Relaxed structures: NiAl3

In NiAl3, one Ni atom in 8 was replaced by Si, Ga or Sn. All runs used one cell of 32 atoms, in which the atoms and the lattice relaxed.

Si substituting for Ni in NiAl3 (Pnma), 1 in 8, relaxed in r2SCAN:
32
Lattice="-6.5284 0 -4.8708 6.4914 0 -4.8191 -0.0185 -7.4108 -4.845" pbc="T T T"
Al -0.11 -5.558 -11.617
Al 1.087 -3.328 -10.364
Al -3.185 -5.558 -10.056
Al 3.182 -5.558 -10.105
Ni -0.888 -1.848 -9.973
Ni 0.835 -5.558 -9.391
Al -1.117 -7.052 -9.021
Al -1.117 -4.065 -9.021
Al 5.223 -7.092 -8.939
Al -4.362 -7.032 -7.935
Al 2.141 -7.021 -7.94
Al -4.362 -4.085 -7.935
Al 2.141 -4.095 -7.94
Al 0.022 -1.802 -7.698
Ni -2.436 -5.558 -7.58
Ni 4.076 -5.558 -7.487
Al -0.054 -5.558 -7.05
Ni -4.116 -1.859 -7.002
Ni 2.394 -1.847 -6.976
Al -2.145 -3.305 -6.593
Al 4.365 -0.4 -6.567
Al 4.329 -3.299 -6.521
Al -2.181 -0.406 -6.547
Al 1.062 -3.219 -5.555
Al -5.448 -0.486 -5.581
Al 1.105 -0.378 -5.519
Ni -0.87 -1.858 -5.128
Si 0.773 -5.558 -4.674
Al 3.253 -1.87 -4.423
Al -3.257 -1.835 -4.449
Al -1.268 -4.024 -4.119
Al 0.041 -1.903 -2.853

Si substituting for Ni in NiAl3 (Pnma), 1 in 8, relaxed in PBEsol:
32
Lattice="-6.5237 0 -4.877 6.4902 0 -4.8299 -0.0167 -7.419 -4.8535" pbc="T T T"
Al -0.108 -5.564 -11.628
Al 1.097 -3.332 -10.376
Al -3.195 -5.564 -10.089
Al 3.178 -5.564 -10.133
Ni -0.881 -1.852 -9.996
Ni 0.833 -5.564 -9.398
Al -1.12 -7.06 -9.041
Al 5.224 -7.1 -8.966
Al -1.12 -4.069 -9.041
Al -4.366 -7.044 -7.943
Al 2.133 -7.028 -7.942
Al -4.366 -4.085 -7.943
Al 2.133 -4.1 -7.942
Al 0.031 -1.807 -7.719
Ni -2.442 -5.564 -7.602
Ni 4.075 -5.564 -7.513
Al -0.067 -5.564 -7.048
Ni -4.107 -1.861 -7.008
Ni 2.4 -1.849 -6.984
Al -2.134 -3.311 -6.611
Al -2.169 -0.406 -6.567
Al 4.373 -0.399 -6.587
Al 4.338 -3.304 -6.543
Al 1.073 -3.221 -5.556
Al -5.434 -0.489 -5.58
Al 1.113 -0.378 -5.522
Ni -0.864 -1.858 -5.143
Si 0.769 -5.564 -4.674
Al 3.263 -1.872 -4.422
Al -3.244 -1.837 -4.446
Al -1.267 -4.028 -4.136
Al 0.048 -1.902 -2.866

Si substituting for Ni in NiAl3 (Pnma), 1 in 8, relaxed in HSE06:
32
Lattice="-6.5275 0 -4.8827 6.4907 0 -4.8312 -0.0184 -7.4318 -4.857" pbc="T T T"
Al -0.1 -5.574 -11.634
Al 1.09 -3.345 -10.39
Al -3.176 -5.574 -10.1
Al 3.185 -5.574 -10.142
Ni -0.891 -1.852 -10.001
Ni 0.835 -5.574 -9.402
Al -1.122 -7.079 -9.041
Al 5.222 -7.111 -8.965
Al -1.122 -4.068 -9.041
Al -4.361 -7.056 -7.952
Al 2.136 -7.038 -7.953
Al -4.361 -4.092 -7.952
Al 2.136 -4.109 -7.953
Al 0.016 -1.81 -7.725
Ni -2.439 -5.574 -7.608
Ni 4.085 -5.574 -7.515
Al -0.065 -5.574 -7.065
Ni -4.119 -1.861 -7.013
Ni 2.39 -1.855 -6.987
Al -2.14 -3.316 -6.606
Al -2.173 -0.405 -6.565
Al 4.369 -0.399 -6.58
Al 4.336 -3.311 -6.539
Al 1.063 -3.221 -5.567
Al -5.446 -0.495 -5.593
Al 1.109 -0.371 -5.533
Ni -0.873 -1.864 -5.144
Si 0.785 -5.574 -4.698
Al 3.246 -1.88 -4.422
Al -3.263 -1.836 -4.448
Al -1.269 -4.036 -4.134
Al 0.035 -1.906 -2.868

Ga substituting for Ni in NiAl3 (Pnma), 1 in 8, relaxed in r2SCAN:
32
Lattice="-6.5489 0 -4.862 6.5116 0 -4.8103 -0.0186 -7.4313 -4.8362" pbc="T T T"
Al -0.125 -5.573 -11.598
Al 1.086 -3.34 -10.352
Al 3.194 -5.573 -10.084
Al -3.176 -5.573 -10.045
Ni -0.89 -1.859 -9.952
Ni 0.834 -5.573 -9.379
Al -1.122 -7.073 -9.002
Al -1.122 -4.074 -9.002
Al 5.224 -7.126 -8.921
Al -4.346 -7.062 -7.924
Al 2.143 -7.037 -7.92
Al -4.346 -4.085 -7.924
Al 2.143 -4.11 -7.92
Al 0.016 -1.806 -7.679
Ni -2.435 -5.573 -7.561
Ni 4.084 -5.573 -7.483
Al -0.061 -5.573 -7.037
Ni -4.13 -1.865 -6.994
Ni 2.401 -1.85 -6.968
Al -2.145 -3.312 -6.581
Al 4.385 -0.403 -6.555
Al 4.335 -3.306 -6.511
Al -2.195 -0.409 -6.537
Al -5.465 -0.503 -5.566
Al 1.066 -3.213 -5.541
Al 1.105 -0.376 -5.516
Ni -0.872 -1.857 -5.116
Ga 0.782 -5.573 -4.647
Al -3.268 -1.853 -4.448
Al 3.262 -1.863 -4.422
Al -1.288 -4.021 -4.11
Al 0.035 -1.909 -2.842

Ga substituting for Ni in NiAl3 (Pnma), 1 in 8, relaxed in PBEsol:
32
Lattice="-6.5475 0 -4.8693 6.5116 0 -4.8193 -0.018 -7.4352 -4.8443" pbc="T T T"
Al -0.124 -5.576 -11.608
Al 1.095 -3.343 -10.361
Al -3.188 -5.576 -10.077
Al 3.188 -5.576 -10.11
Ni -0.885 -1.861 -9.976
Ni 0.831 -5.576 -9.384
Al -1.127 -7.077 -9.022
Al -1.127 -4.076 -9.022
Al 5.224 -7.129 -8.948
Al -4.356 -7.068 -7.931
Al 2.133 -7.04 -7.92
Al -4.356 -4.084 -7.931
Al 2.133 -4.113 -7.92
Al 0.025 -1.812 -7.7
Ni -2.446 -5.576 -7.584
Ni 4.084 -5.576 -7.507
Al -0.078 -5.576 -7.035
Ni -4.123 -1.865 -6.999
Ni 2.407 -1.852 -6.974
Al -2.137 -3.315 -6.6
Al -2.185 -0.408 -6.556
Al 4.392 -0.402 -6.575
Al 4.344 -3.309 -6.531
Al -5.454 -0.503 -5.566
Al 1.076 -3.215 -5.541
Al 1.113 -0.375 -5.517
Ni -0.867 -1.856 -5.132
Ga 0.776 -5.576 -4.649
Al -3.258 -1.851 -4.445
Al 3.272 -1.867 -4.42
Al -1.287 -4.024 -4.129
Al 0.043 -1.905 -2.856

Ga substituting for Ni in NiAl3 (Pnma), 1 in 8, relaxed in HSE06:
32
Lattice="-6.5503 0 -4.8688 6.5162 0 -4.8212 -0.0171 -7.458 -4.845" pbc="T T T"
Al -0.109 -5.594 -11.613
Al 1.093 -3.359 -10.371
Al -3.164 -5.594 -10.081
Al 3.203 -5.594 -10.114
Ni -0.891 -1.865 -9.973
Ni 0.838 -5.594 -9.385
Al -1.125 -7.107 -9.016
Al -1.125 -4.08 -9.016
Al 5.226 -7.155 -8.941
Al -4.343 -7.095 -7.936
Al 2.141 -7.06 -7.928
Al -4.343 -4.092 -7.936
Al 2.141 -4.127 -7.928
Al 0.011 -1.814 -7.701
Ni -2.436 -5.594 -7.583
Ni 4.097 -5.594 -7.507
Al -0.068 -5.594 -7.047
Ni -4.133 -1.87 -6.999
Ni 2.4 -1.859 -6.975
Al -2.138 -3.325 -6.592
Al 4.395 -0.404 -6.568
Al 4.345 -3.319 -6.524
Al -2.189 -0.41 -6.548
Al 1.068 -3.217 -5.551
Al -5.466 -0.512 -5.575
Al 1.11 -0.37 -5.526
Ni -0.874 -1.864 -5.128
Ga 0.793 -5.594 -4.66
Al -3.274 -1.859 -4.444
Al 3.259 -1.87 -4.42
Al -1.291 -4.032 -4.119
Al 0.028 -1.915 -2.856

Sn substituting for Ni in NiAl3 (Pnma), 1 in 8, relaxed in r2SCAN:
32
Lattice="-6.5796 0 -4.9383 6.527 0 -4.8642 -0.0263 -7.5102 -4.9013" pbc="T T T"
Al -0.203 -5.633 -11.687
Al 1.082 -3.4 -10.519
Al -3.083 -5.633 -10.15
Al 3.205 -5.633 -10.233
Ni -0.917 -1.891 -10.078
Ni 0.84 -5.633 -9.517
Al -1.122 -7.187 -9.108
Al -1.122 -4.078 -9.108
Al 5.071 -7.292 -8.983
Al 2.154 -7.133 -8.052
Al 2.154 -4.132 -8.052
Al -4.28 -7.17 -8.023
Al -4.28 -4.095 -8.023
Al 0 -1.791 -7.794
Ni -2.427 -5.633 -7.668
Ni 4.061 -5.633 -7.545
Al -0.055 -5.633 -7.257
Ni -4.133 -1.896 -7.106
Ni 2.42 -1.859 -7.069
Al -2.118 -3.35 -6.653
Al -2.229 -0.402 -6.575
Al 4.436 -0.405 -6.616
Al 4.325 -3.353 -6.538
Al 1.048 -3.146 -5.656
Al -5.505 -0.609 -5.693
Al 1.108 -0.355 -5.618
Ni -0.89 -1.864 -5.177
Sn 0.716 -5.633 -4.716
Al -3.319 -1.872 -4.536
Al 3.234 -1.883 -4.499
Al -1.456 -3.973 -4.119
Al 0.026 -1.964 -2.892

Sn substituting for Ni in NiAl3 (Pnma), 1 in 8, relaxed in PBEsol:
32
Lattice="-6.5639 0 -4.9433 6.5199 0 -4.8805 -0.022 -7.5109 -4.9119" pbc="T T T"
Al -0.182 -5.633 -11.707
Al 1.098 -3.398 -10.527
Al 3.199 -5.633 -10.275
Al -3.098 -5.633 -10.189
Ni -0.904 -1.894 -10.105
Ni 0.844 -5.633 -9.525
Al -1.121 -7.184 -9.136
Al -1.121 -4.082 -9.136
Al 5.074 -7.289 -9.018
Al 2.148 -7.131 -8.054
Al 2.148 -4.135 -8.054
Al -4.29 -7.169 -8.025
Al -4.29 -4.097 -8.025
Al 0.021 -1.794 -7.824
Ni -2.431 -5.633 -7.698
Ni 4.064 -5.633 -7.572
Al -0.067 -5.633 -7.264
Ni -4.115 -1.896 -7.11
Ni 2.427 -1.86 -7.079
Al -2.098 -3.353 -6.677
Al 4.333 -3.352 -6.568
Al -2.209 -0.403 -6.6
Al 4.444 -0.403 -6.645
Al 1.063 -3.148 -5.659
Al -5.479 -0.608 -5.691
Al 1.12 -0.357 -5.616
Ni -0.882 -1.862 -5.193
Sn 0.704 -5.633 -4.731
Al -3.296 -1.863 -4.525
Al 3.246 -1.893 -4.493
Al -1.446 -3.977 -4.137
Al 0.043 -1.962 -2.912

Sn substituting for Ni in NiAl3 (Pnma), 1 in 8, relaxed in HSE06:
32
Lattice="-6.5721 0 -4.9464 6.5227 0 -4.8762 -0.0247 -7.5281 -4.9113" pbc="T T T"
Al -0.17 -5.646 -11.713
Al 1.09 -3.414 -10.529
Al 3.209 -5.646 -10.268
Al -3.079 -5.646 -10.195
Ni -0.918 -1.895 -10.103
Ni 0.843 -5.646 -9.521
Al -1.132 -7.211 -9.131
Al -1.132 -4.081 -9.131
Al 5.084 -7.302 -9.011
Al 2.148 -7.143 -8.054
Al 2.148 -4.149 -8.054
Al -4.292 -7.191 -8.029
Al -4.292 -4.101 -8.029
Al 0 -1.801 -7.819
Ni -2.436 -5.646 -7.7
Ni 4.077 -5.646 -7.571
Al -0.077 -5.646 -7.275
Ni -4.133 -1.898 -7.11
Ni 2.414 -1.866 -7.075
Al -2.111 -3.362 -6.666
Al 4.331 -3.36 -6.563
Al -2.216 -0.404 -6.598
Al 4.437 -0.402 -6.63
Al 1.053 -3.144 -5.657
Al -5.494 -0.62 -5.692
Al 1.114 -0.35 -5.617
Ni -0.893 -1.869 -5.192
Sn 0.733 -5.646 -4.754
Al -3.313 -1.87 -4.524
Al 3.235 -1.894 -4.489
Al -1.438 -3.99 -4.135
Al 0.024 -1.963 -2.908
